Relaxed structures: CaC2N2S2

In CaC2N2S2, one Ca atom in 6 was replaced by In or Pb. All runs used one cell of 42 atoms, in which the atoms and the lattice relaxed.

CaC2N2S2 (P-1), relaxed in HSE06:
{"group": "P-1", "cell": {"a": 5.9, "b": 5.9, "c": 7.829, "alpha": 89.74, "beta": 89.75, "gamma": 65.62}, "sites": [["C", "2i", 0.2419, 0.5256, 0.6022], ["C", "2i", 0.4743, 0.7581, 0.8978], ["Ca", "2i", 0.0903, 0.9098, 0.25], ["N", "2i", 0.1533, 0.7309, 0.5507], ["N", "2i", 0.2691, 0.8467, 0.9494], ["S", "2i", 0.2437, 0.3574, 0.1762], ["S", "2i", 0.3575, 0.2436, 0.676]]}

CaC2N2S2 (started in P-1), relaxed in PBEsol (doubtful: it relaxed to a cell whose proportions differ from the given one's by over 8%):
{"group": "C2/c", "cell": {"a": 9.656, "b": 6.326, "c": 7.658, "beta": 90.59}, "sites": [["C", "8f", 0.118, 0.3645, 0.399], ["Ca", "4e", 0, 0.0855, 0.75], ["N", "8f", 0.0571, 0.2147, 0.4518], ["S", "8f", 0.2036, 0.4353, 0.8243]]}

CaC2N2S2 (P-1), relaxed in r2SCAN:
{"group": "P-1", "cell": {"a": 5.834, "b": 5.834, "c": 7.764, "alpha": 89.72, "beta": 89.72, "gamma": 66.54}, "sites": [["C", "2i", 0.2437, 0.5237, 0.398], ["C", "2i", 0.4763, 0.7563, 0.102], ["Ca", "2i", 0.0883, 0.9117, 0.75], ["N", "2i", 0.1561, 0.7306, 0.45], ["N", "2i", 0.2695, 0.8439, 0.0499], ["S", "2i", 0.2419, 0.357, 0.8233], ["S", "2i", 0.357, 0.2417, 0.3236]]}

CaC2N2S2 (started in P-1), relaxed in r2SCAN+rVV10:
{"group": "C2/c", "cell": {"a": 9.602, "b": 6.377, "c": 7.702, "beta": 91.04}, "sites": [["C", "8f", 0.1166, 0.3625, 0.8987], ["Ca", "4e", 0, 0.0878, 0.25], ["N", "8f", 0.056, 0.2149, 0.9506], ["S", "8f", 0.2024, 0.4396, 0.3244]]}

CaC2N2S2 (P-1), relaxed in HISS:
{"group": "P-1", "cell": {"a": 5.837, "b": 5.837, "c": 7.782, "alpha": 89.87, "beta": 89.86, "gamma": 66.33}, "sites": [["C", "2i", 0.2425, 0.5253, 0.3978], ["C", "2i", 0.4746, 0.7575, 0.1022], ["Ca", "2i", 0.0907, 0.9093, 0.75], ["N", "2i", 0.1557, 0.7293, 0.4493], ["N", "2i", 0.2707, 0.8443, 0.0506], ["S", "2i", 0.2433, 0.3564, 0.8231], ["S", "2i", 0.3565, 0.2432, 0.3233]]}

In substituting for Ca in CaC2N2S2 (P-1), 1 in 6, spin-polarized, relaxed in HSE06:
42
Lattice="-4.9555 3.165 -7.8935 5.0724 3.1667 -7.8226 0.0568 -6.3353 -7.8596" pbc="T T T"
Ca 0.164 0.562 -21.602
N 0.72 -1.349 -20.027
N -0.452 1.325 -19.27
Ca 0.128 -0.583 -17.684
C 1.274 2.262 -16.512
N 0.691 1.328 -16.104
N -0.48 -1.362 -15.307
N -0.456 4.994 -15.313
C -1.041 -2.316 -14.917
C -1.049 4.057 -14.926
S -1.85 -3.61 -14.368
S -1.893 2.792 -14.374
S 3.144 -0.34 -14.284
Ca 0.098 0.581 -13.76
S -2.948 -0.335 -13.229
S 2.06 -3.61 -13.129
S 2.095 2.788 -13.126
C 1.247 -2.314 -12.591
C -3.773 0.923 -12.628
C 1.254 4.05 -12.564
N 0.681 -1.359 -12.211
N -0.515 1.328 -11.429
C -1.101 -4.036 -10.96
C 3.923 -0.904 -10.969
C -1.089 2.261 -11.007
S -1.948 -2.734 -10.495
S 3.092 0.356 -10.385
S -1.907 3.523 -10.405
Ca 0.069 -0.581 -9.837
S -2.97 0.358 -9.274
S 2.069 -2.811 -9.233
S 2.094 3.598 -9.148
C 1.246 2.297 -8.685
C 1.252 -4.073 -8.632
N 0.653 1.333 -8.375
N 0.678 -5.005 -8.207
N -0.522 -1.321 -7.492
C -1.102 -2.251 -7.066
In 0.048 0.648 -5.895
N 0.605 -1.309 -4.309
N -0.56 1.339 -3.413
Ca 0.02 -0.575 -1.949

In substituting for Ca in CaC2N2S2 (P-1), 1 in 6, spin-polarized, relaxed in PBEsol (doubtful: it relaxed to a cell whose proportions differ from the given one's by over 8%):
42
Lattice="-4.7313 3.149 -7.68 4.9421 3.1422 -7.6763 0.1121 -6.3014 -7.6823" pbc="T T T"
Ca 0.299 0.509 -21.108
N 0.824 -1.376 -19.549
N -0.298 1.329 -18.84
Ca 0.241 -0.552 -17.275
C 1.36 2.287 -16.138
N 0.766 1.344 -15.724
N -0.362 -1.363 -14.978
N -0.332 4.925 -14.977
C -0.941 -2.322 -14.581
C -0.941 3.982 -14.582
S -1.75 -3.614 -14.032
S 3.088 -0.386 -13.978
S -1.795 2.725 -14.027
Ca 0.186 0.54 -13.447
S -2.716 -0.378 -12.903
S 2.133 -3.614 -12.843
S 2.165 2.729 -12.841
C 1.32 -2.32 -12.304
C -3.546 0.878 -12.303
C 1.317 3.985 -12.272
N 0.739 -1.359 -11.915
N -0.405 1.346 -11.179
C 3.845 -0.872 -10.75
C -0.993 2.289 -10.758
C -1.001 -3.989 -10.732
S -1.85 -2.692 -10.254
S 3.011 0.386 -10.166
S -1.821 3.548 -10.164
Ca 0.13 -0.548 -9.626
S 2.094 -2.755 -9.035
S -2.748 0.402 -9.048
S 2.124 3.606 -8.939
C 1.27 2.312 -8.464
C 1.272 -4.017 -8.44
N 0.667 1.335 -8.15
N 0.69 -4.962 -8.016
N -0.439 -1.328 -7.332
C -1.027 -2.274 -6.908
In 0.08 0.582 -5.762
N 0.596 -1.325 -4.202
N -0.507 1.34 -3.369
Ca 0.033 -0.546 -1.899

In substituting for Ca in CaC2N2S2 (P-1), 1 in 6, spin-polarized, relaxed in r2SCAN:
42
Lattice="-4.8039 3.186 -7.7919 4.984 3.1861 -7.7644 0.09 -6.3728 -7.7785" pbc="T T T"
Ca 0.25 0.549 -21.382
N 0.783 -1.366 -19.82
N -0.341 1.345 -19.067
Ca 0.201 -0.57 -17.499
C 1.324 2.292 -16.35
N 0.737 1.353 -15.941
N -0.394 -1.363 -15.158
N -0.37 5.009 -15.161
C -0.969 -2.314 -14.762
C -0.968 4.069 -14.767
S -1.781 -3.596 -14.204
S 3.114 -0.343 -14.161
S -1.813 2.81 -14.208
Ca 0.156 0.569 -13.619
S -2.802 -0.342 -13.07
S 2.101 -3.597 -13.015
S 2.127 2.812 -13.014
C 1.284 -2.314 -12.467
C -3.627 0.917 -12.483
C 1.287 4.069 -12.443
N 0.705 -1.361 -12.078
N -0.435 1.352 -11.305
C -1.021 -4.067 -10.859
C 3.879 -0.898 -10.868
C -1.017 2.291 -10.888
S -1.862 -2.779 -10.356
S 3.05 0.36 -10.286
S -1.84 3.55 -10.295
Ca 0.109 -0.569 -9.742
S -2.831 0.364 -9.17
S 2.067 -2.824 -9.15
S 2.089 3.591 -9.079
C 1.248 -4.085 -8.555
C 1.245 2.304 -8.58
N 0.651 1.338 -8.248
N 0.669 -5.024 -8.135
N -0.463 -1.328 -7.401
C -1.046 -2.27 -6.986
In 0.067 0.598 -5.836
N 0.595 -1.325 -4.277
N -0.515 1.344 -3.417
Ca 0.029 -0.568 -1.929

Pb substituting for Ca in CaC2N2S2 (P-1), 1 in 6, relaxed in r2SCAN:
42
Lattice="-4.8158 3.2123 -7.8566 4.9699 3.2122 -7.8115 0.0771 -6.4247 -7.8341" pbc="T T T"
Ca 0.22 0.594 -21.523
N 0.752 -1.363 -19.977
N -0.35 1.372 -19.188
Ca 0.174 -0.562 -17.633
C 1.308 2.304 -16.439
N 0.724 1.354 -16.053
N -0.419 -1.361 -15.292
N -0.408 5.072 -15.233
C -1.005 -2.298 -14.88
C -0.99 4.116 -14.859
S -1.842 -3.553 -14.292
S -1.813 2.827 -14.329
S 3.083 -0.344 -14.223
Ca 0.128 0.566 -13.729
S -2.814 -0.339 -13.2
S 2.122 -3.56 -13.123
S 2.074 2.825 -13.084
C 1.274 -2.3 -12.567
C -3.634 0.879 -12.516
C 1.256 4.111 -12.533
N 0.679 -1.358 -12.178
N -0.482 1.354 -11.414
C -1.049 2.297 -10.987
C -1.044 -4.09 -10.905
C 3.876 -0.905 -10.915
S -1.898 -2.788 -10.469
S -1.85 3.568 -10.381
S 3.035 0.339 -10.314
Ca 0.086 -0.58 -9.851
S 2.052 -2.879 -9.257
S -2.835 0.369 -9.179
S 2.073 3.633 -9.153
C 1.22 2.336 -8.7
C 1.237 -4.126 -8.624
N 0.625 1.362 -8.402
N 0.658 -5.054 -8.18
N -0.473 -1.441 -7.576
C -1.061 -2.341 -7.091
Pb 0.055 0.607 -5.878
N 0.598 -1.431 -4.17
N -0.517 1.362 -3.358
Ca 0.028 -0.574 -1.895

Pb substituting for Ca in CaC2N2S2 (P-1), 1 in 6, relaxed in r2SCAN+rVV10:
42
Lattice="-4.685 3.2007 -7.7651 4.9425 3.1995 -7.7869 0.1298 -6.3964 -7.7745" pbc="T T T"
Ca 0.362 0.59 -21.363
N 0.871 -1.37 -19.828
N -0.208 1.384 -19.045
Ca 0.291 -0.556 -17.503
C 1.408 2.311 -16.318
N 0.819 1.363 -15.935
N -0.301 -1.366 -15.181
N -0.292 5.037 -15.124
C -0.893 -2.299 -14.769
C -0.876 4.082 -14.752
S -1.734 -3.551 -14.182
S -1.7 2.792 -14.226
S 3.116 -0.358 -14.136
Ca 0.221 0.562 -13.628
S -2.663 -0.353 -13.079
S 2.193 -3.558 -13.029
S 2.145 2.792 -12.988
C 1.343 -2.301 -12.471
C -3.487 0.862 -12.396
C 1.324 4.077 -12.441
N 0.744 -1.362 -12.083
N -0.393 1.36 -11.327
C 3.885 -0.884 -10.864
C -0.965 2.301 -10.903
C -0.959 -4.052 -10.826
S -1.816 -2.753 -10.388
S 3.042 0.358 -10.265
S -1.77 3.571 -10.303
Ca 0.153 -0.572 -9.774
S 2.096 -2.844 -9.192
S -2.705 0.388 -9.078
S 2.122 3.64 -9.083
C 1.276 -4.089 -8.562
C 1.267 2.346 -8.626
N 0.669 1.372 -8.329
N 0.693 -5.014 -8.12
N -0.402 -1.448 -7.514
C -0.997 -2.345 -7.029
Pb 0.091 0.601 -5.831
N 0.608 -1.441 -4.144
N -0.483 1.374 -3.34
Ca 0.04 -0.568 -1.883

Pb substituting for Ca in CaC2N2S2 (P-1), 1 in 6, relaxed in HISS:
42
Lattice="-4.8247 3.2048 -7.8988 4.9572 3.204 -7.8399 0.0669 -6.4065 -7.8684" pbc="T T T"
Ca 0.191 0.61 -21.621
N 0.734 -1.361 -20.073
N -0.386 1.373 -19.274
Ca 0.15 -0.573 -17.714
C 1.285 2.29 -16.509
N 0.709 1.354 -16.127
N -0.446 -1.359 -15.355
N -0.439 5.058 -15.301
C -1.02 -2.284 -14.947
C -1.014 4.118 -14.929
S -1.848 -3.544 -14.357
S -1.839 2.833 -14.392
S 3.064 -0.337 -14.273
Ca 0.11 0.584 -13.789
S -2.831 -0.329 -13.27
S 2.088 -3.552 -13.179
S 2.063 2.832 -13.147
C 1.249 -2.287 -12.619
C -3.645 0.884 -12.57
C 1.24 4.111 -12.593
N 0.67 -1.357 -12.233
N -0.503 1.356 -11.462
C -1.059 -4.087 -10.956
C 3.86 -0.911 -10.96
C -1.06 2.283 -11.035
S -1.912 -2.783 -10.525
S 3.022 0.331 -10.356
S -1.857 3.552 -10.422
Ca 0.073 -0.59 -9.888
S 2.04 -2.878 -9.297
S -2.849 0.363 -9.222
S 2.055 3.62 -9.193
C 1.228 -4.124 -8.66
C 1.204 2.323 -8.738
N 0.619 1.364 -8.44
N 0.66 -5.037 -8.218
N -0.496 -1.447 -7.617
C -1.071 -2.331 -7.129
Pb 0.046 0.643 -5.902
N 0.609 -1.436 -4.18
N -0.53 1.362 -3.371
Ca 0.026 -0.587 -1.908
